Relaxed structures: GaAl2P3

One point defect at a time was put into GaAl2P3: Al-on-P antisite (site 2 of 6); Al-on-Ga antisite (site 1 of 2); Ga vacancy (site 2 of 2). The perfect cell has 48 atoms. Its lattice was held, and the atoms relaxed.

A neutral Al-on-P antisite (site 2 of 6) in GaAl2P3 (P3m1), 48-atom cell, spin-polarized, relaxed in r2SCAN:
{"group": "P3m1", "cell": {"a": 7.717, "c": 19.049}, "sites": [["Al", "1a", 0, 0, 0.2868], ["Al", "1a", 0, 0, 0.4999], ["Al", "1a", 0, 0, 0.8337], ["Al", "1b", "1/3", "2/3", 0.6679], ["Al", "1b", "1/3", "2/3", 0.9999], ["Al", "3d", 0.0004, 0.5002, 0.8328], ["Al", "3d", 0.0018, 0.5009, 0.5024], ["Al", "3d", 0.3325, 0.1663, 0.6673], ["Al", "3d", 0.3359, 0.1679, 0.9979], ["Ga", "1a", 0, 0, 0.1604], ["Ga", "1b", "1/3", "2/3", 0.3339], ["Ga", "3d", 0.3451, 0.1726, 0.3382], ["Ga", "3d", 0.5011, 0.0021, 0.1655], ["P", "1a", 0, 0, 0.6247], ["P", "1a", 0, 0, 0.958], ["P", "1b", "1/3", "2/3", 0.1253], ["P", "1b", "1/3", "2/3", 0.4587], ["P", "1b", "1/3", "2/3", 0.7916], ["P", "3d", 0.0008, 0.5004, 0.6264], ["P", "3d", 0.0017, 0.5008, 0.9568], ["P", "3d", 0.3329, 0.1664, 0.7915], ["P", "3d", 0.3365, 0.1683, 0.1218], ["P", "3d", 0.3372, 0.1686, 0.4612], ["P", "3d", 0.5, 0.0001, 0.2912]]}

A neutral Al-on-P antisite (site 2 of 6) in GaAl2P3 (P3m1), 48-atom cell, spin-polarized, relaxed in PBEsol:
{"group": "P3m1", "cell": {"a": 7.704, "c": 19.004}, "sites": [["Al", "1a", 0, 0, 0.2866], ["Al", "1a", 0, 0, 0.4994], ["Al", "1a", 0, 0, 0.8341], ["Al", "1b", "1/3", "2/3", 0.0002], ["Al", "1b", "1/3", "2/3", 0.668], ["Al", "3d", 0.0003, 0.5002, 0.8327], ["Al", "3d", 0.0021, 0.501, 0.5024], ["Al", "3d", 0.3322, 0.1661, 0.6672], ["Al", "3d", 0.3363, 0.1682, 0.9979], ["Ga", "1a", 0, 0, 0.1599], ["Ga", "1b", "1/3", "2/3", 0.3337], ["Ga", "3d", 0.3452, 0.1726, 0.3381], ["Ga", "3d", 0.501, 0.0021, 0.1657], ["P", "1a", 0, 0, 0.6243], ["P", "1a", 0, 0, 0.9584], ["P", "1b", "1/3", "2/3", 0.1256], ["P", "1b", "1/3", "2/3", 0.4584], ["P", "1b", "1/3", "2/3", "19/24"], ["P", "3d", 0.0008, 0.5004, 0.6265], ["P", "3d", 0.002, 0.501, 0.9568], ["P", "3d", 0.3326, 0.1663, 0.7916], ["P", "3d", 0.3369, 0.1684, 0.122], ["P", "3d", 0.3376, 0.1688, 0.4611], ["P", "3d", 0.5, 0, 0.2912]]}

A neutral Al-on-Ga antisite (site 1 of 2) in GaAl2P3 (P3m1), 48-atom cell, relaxed in r2SCAN:
{"group": "P3m1", "cell": {"a": 7.717, "c": 19.049}, "sites": [["Al", "1a", 0, 0, 0.1669], ["Al", "1a", 0, 0, 0.4996], ["Al", "1a", 0, 0, 0.8335], ["Al", "1b", "1/3", "2/3", 0.0003], ["Al", "1b", "1/3", "2/3", 0.6666], ["Al", "3d", 0, 0.5, 0.8335], ["Al", "3d", 0.0001, 0.5, 0.4997], ["Al", "3d", 0.3333, 0.1667, 0.6666], ["Al", "3d", 0.3336, 0.1668, 0.0003], ["Ga", "1b", "1/3", "2/3", 0.3333], ["Ga", "3d", 0.3333, 0.1666, 0.3335], ["Ga", "3d", 0.5001, 0.0001, 0.1672], ["P", "1a", 0, 0, 0.2916], ["P", "1a", 0, 0, 0.6246], ["P", "1a", 0, 0, 0.9584], ["P", "1b", "1/3", "2/3", 0.1252], ["P", "1b", "1/3", "2/3", 0.4579], ["P", "1b", "1/3", "2/3", 0.7915], ["P", "3d", 0, 0.5, 0.6246], ["P", "3d", 0.0001, 0.5, 0.9584], ["P", "3d", 0.3333, 0.1667, 0.7915], ["P", "3d", 0.3334, 0.1667, 0.458], ["P", "3d", 0.3336, 0.1668, 0.1251], ["P", "3d", 0.5001, 0.0002, 0.2917]]}

A neutral Al-on-Ga antisite (site 1 of 2) in GaAl2P3 (P3m1), 48-atom cell, relaxed in PBEsol:
{"group": "P3m1", "cell": {"a": 7.704, "c": 19.004}, "sites": [["Al", "1b", "1/3", "2/3", 0.1669], ["Al", "1b", "1/3", "2/3", 0.4995], ["Al", "1b", "1/3", "2/3", 0.8336], ["Al", "1c", "2/3", "1/3", 0.0004], ["Al", "1c", "2/3", "1/3", 0.6666], ["Al", "3d", 0.1665, 0.333, 0.0004], ["Al", "3d", 0.1667, 0.3334, 0.6666], ["Al", "3d", 0.3333, 0.1667, 0.8335], ["Al", "3d", 0.3334, 0.1667, 0.4996], ["Ga", "1c", "2/3", "1/3", 0.3332], ["Ga", "3d", 0.1667, 0.3334, 0.3334], ["Ga", "3d", 0.3333, 0.1666, 0.1673], ["P", "1b", "1/3", "2/3", 0.2918], ["P", "1b", "1/3", "2/3", 0.6245], ["P", "1b", "1/3", "2/3", 0.9585], ["P", "1c", "2/3", "1/3", 0.1255], ["P", "1c", "2/3", "1/3", 0.4577], ["P", "1c", "2/3", "1/3", 0.7915], ["P", "3d", 0.1664, 0.3327, 0.1253], ["P", "3d", 0.1666, 0.3332, 0.4579], ["P", "3d", 0.1667, 0.3333, 0.7915], ["P", "3d", 0.3332, 0.1666, 0.2918], ["P", "3d", 0.3334, 0.1667, 0.6246], ["P", "3d", 0.3334, 0.1667, 0.9584]]}

A neutral Ga vacancy (site 2 of 2) in GaAl2P3 (P3m1), 48-atom cell, spin-polarized, relaxed in r2SCAN:
{"group": "P3m1", "cell": {"a": 7.717, "c": 19.049}, "sites": [["Al", "1a", 0, 0, 0.0009], ["Al", "1a", 0, 0, 0.6659], ["Al", "1c", "2/3", "1/3", 0.4996], ["Al", "1c", "2/3", "1/3", 0.8329], ["Al", "3d", 0.0002, 0.5001, 0.666], ["Al", "3d", 0.1666, 0.3331, 0.8334], ["Al", "3d", 0.1672, 0.3343, 0.4981], ["Al", "3d", 0.5001, 0.0003, 0.0004], ["Ga", "1c", "2/3", "1/3", 0.1674], ["Ga", "3d", 0.0001, 0.5, 0.3334], ["Ga", "3d", 0.1672, 0.3345, 0.1694], ["P", "1a", 0, 0, 0.1261], ["P", "1a", 0, 0, 0.4595], ["P", "1a", 0, 0, 0.791], ["P", "1c", "2/3", "1/3", 0.2916], ["P", "1c", "2/3", "1/3", 0.6245], ["P", "1c", "2/3", "1/3", 0.958], ["P", "3d", 0.0003, 0.5002, 0.7911], ["P", "3d", 0.1661, 0.3322, 0.2927], ["P", "3d", 0.1665, 0.3331, 0.6238], ["P", "3d", 0.1666, 0.3332, 0.9584], ["P", "3d", 0.5001, 0.0002, 0.1254], ["P", "3d", 0.5004, 0.0008, 0.4576]]}

A neutral Ga vacancy (site 2 of 2) in GaAl2P3 (P3m1), 48-atom cell, spin-polarized, relaxed in PBEsol:
{"group": "P3m1", "cell": {"a": 7.704, "c": 19.004}, "sites": [["Al", "1a", 0, 0, 0.0013], ["Al", "1a", 0, 0, 0.666], ["Al", "1c", "2/3", "1/3", 0.4993], ["Al", "1c", "2/3", "1/3", 0.8326], ["Al", "3d", 0.0008, 0.5004, 0.6651], ["Al", "3d", 0.1637, 0.3273, 0.4967], ["Al", "3d", 0.1667, 0.3335, 0.8334], ["Al", "3d", 0.5002, 0.0003, 0.001], ["Ga", "1c", "2/3", "1/3", 0.1681], ["Ga", "3d", 0.0001, 0.5, 0.3343], ["Ga", "3d", 0.167, 0.3339, 0.1706], ["P", "1a", 0, 0, 0.1268], ["P", "1a", 0, 0, 0.4496], ["P", "1a", 0, 0, 0.7913], ["P", "1c", "2/3", "1/3", 0.2922], ["P", "1c", "2/3", "1/3", 0.6244], ["P", "1c", "2/3", "1/3", 0.9583], ["P", "3d", 0.0001, 0.5001, 0.1265], ["P", "3d", 0.0005, 0.5003, 0.7907], ["P", "3d", 0.1644, 0.3288, 0.2944], ["P", "3d", 0.1659, 0.3319, 0.6228], ["P", "3d", 0.1667, 0.3334, 0.9588], ["P", "3d", 0.5, 0.0001, 0.4581]]}
